Crystal record: NbIrSi2 (Pmc21)

This crystal was built from TiIrSi2 (Pmc21; itself made from TiSi by substitution) by replacing Ti by Nb.

How was it computed?
Structure relaxed by r2SCAN in a DFT program. Relaxed separately: PBEsol and the machine-learned potential PET-OMat-S.

Computing times, on virtual CPUs of a shared AMD EPYC server
Method | k-points | One run
r2SCAN | 10×8×6 | 2.3 min on 1 CPU
PBEsol | 10×8×6 | 88 s on 1 CPU
PET-OMat-S | n/a | under 1 s on 1 CPU
PBEsol+DMFT (w2dynamics) | 10×8×6 | not given
One run is the wall time to compute the 8-atom cell from scratch, at fixed geometry with those k-points, plus any analysis of its bands, orbitals and charges, which differs between methods. DMFT's k-points and times are for primitive cells, which can have fewer atoms, and one run covers its bands and all the iterations of its loop.

The resistivity is only the part that phonons cause in a perfect, ordered crystal, by the Boltzmann equation with harmonic phonons and no thermal expansion. In tests, half of 74 compounds measured 1.1 to 2 times r2SCAN's value, or 1.2 to 2.1 times PBEsol's, in part from their defects. A quarter measured more, carbides often several times as much, and a few about a third less than was computed. Spin-orbit coupling is left out, and can matter with Ir: in tests with Ta, W, Re, Ir and Pt, leaving it out put the resistivity 4 to 36% low. The mean over directions is the inverse of the mean conductivity, and is near a polycrystal's value.

Where are the atoms?
The crystal is orthorhombic (Pmc21). Its primitive cell in POSCAR format:
NbIrSi2
1.0
3.9542 0 0
0 4.6526 0
0 0 6.3077
Si Nb Ir
4 2 2
Direct
0 0.6244 0.5419
0.5 0.9134 0.4544
0.5 0.0866 0.9544
0 0.3756 0.0419
0.5 0.3955 0.3196
0.5 0.6045 0.8196
0 0.1393 0.6841
0 0.8607 0.1841

What does the calculation predict?
Property | r2SCAN | PBEsol | PET-OMat-S
Formation energy (eV/atom) | −0.429 | −0.466 | −0.395
Volume per atom (Å³) | 14.51 | 14.34 | 14.80
Resistivity from phonons at 300 K (mean over directions), in μΩ cm | 76.6 | 82.7 | n/a
Bulk modulus (GPa) | n/a | 209 | 192

It has no band gap in r2SCAN, and the states at the Fermi level are mainly Nb d and Ir d. Dynamical mean-field theory (PBEsol+DMFT in w2dynamics; U = 3 eV and J = 0.48 eV on Nb d) describes the paramagnet at 600 K. Such results depend on U and J. The paramagnet is a Fermi liquid. It has a mass enhancement of 1.1 and no large unscreened d moment.

What is known of its stability?
At 0 K, r2SCAN finds no imaginary vibration in a supercell of 192 atoms.